Crystal record: SnSi5Ge6 (C222)

The starting structure is that of SiGe (F-43m), with 1/6 of the Si replaced by Sn in one ordered arrangement.

Method
r2SCAN: meta-GGA DFT (VASP), gave the structure
HSE06: hybrid DFT (VASP), at the r2SCAN geometry
PBEsol: plane-wave DFT (GPAW), relaxed for itself
PET-OMat-S: machine-learned potential, relaxed for itself

Computing times, on virtual CPUs of a shared Intel Xeon server
Method | k-points | One run
r2SCAN (VASP) | 6×6×6 | not given
r2SCAN (GPAW) | 6×6×6 | 11 min on 8 CPUs
PBEsol (GPAW) | 6×6×6 | 2.5 min on 6 CPUs
LAK (VASP) | 6×6×6 | not given
HSE06 (VASP) | 6×6×6 | not given
PET-OMat-S | n/a | under 1 s on 1 CPU
One run is the wall time to compute the 12-atom cell from scratch, at fixed geometry with those k-points, plus any analysis of its bands, orbitals and charges, which differs between methods. HSE06 (VASP) takes its exact exchange from every second k-point along each axis.

Structure
The crystal is orthorhombic (C222). Its primitive cell in POSCAR format:
SnSi5Ge6
1.0
2.8181 -8.4501 0
2.8181 8.4501 0
0 0 5.6372
Si Ge Sn
5 6 1
Direct
0.5 0.5 0.5
0.6675 0.3325 0
0.8298 0.1702 0.5
0.1702 0.8298 0.5
0.3325 0.6675 0
0.3517 0.175 0.2653
0.825 0.6483 0.7347
0 0.5 0.2425
0.175 0.3517 0.7347
0.5 0 0.7575
0.6483 0.825 0.2653
0 0 0

Si has 4 Ge at 2.40 to 2.43 Å; Sn has 4 Ge at 2.58 Å.

Properties
Band gap (eV): r2SCAN gives 0.64, HSE06 gives 0.99, PBEsol gives 0.36
Formation energy (eV/atom): r2SCAN gives 0.042, PBEsol gives 0.044, PET-OMat-S gives 0.050
Volume per atom (Å³): r2SCAN gives 22.37, PBEsol gives 22.46, PET-OMat-S gives 23.08
Bulk modulus (GPa): PET-OMat-S gives 66
Harmonic-mean electron mass (m_e): r2SCAN gives 0.277, PBEsol gives 0.272
Harmonic-mean hole mass (m_e): r2SCAN gives 0.14, PBEsol gives 0.13

In r2SCAN the gap is nearly direct; the valence edge is mainly Ge p and Si p.

Stability
At 0 K, PET-OMat-S finds no imaginary vibration in a supercell of 24 atoms. In r2SCAN it is unstable against its elements.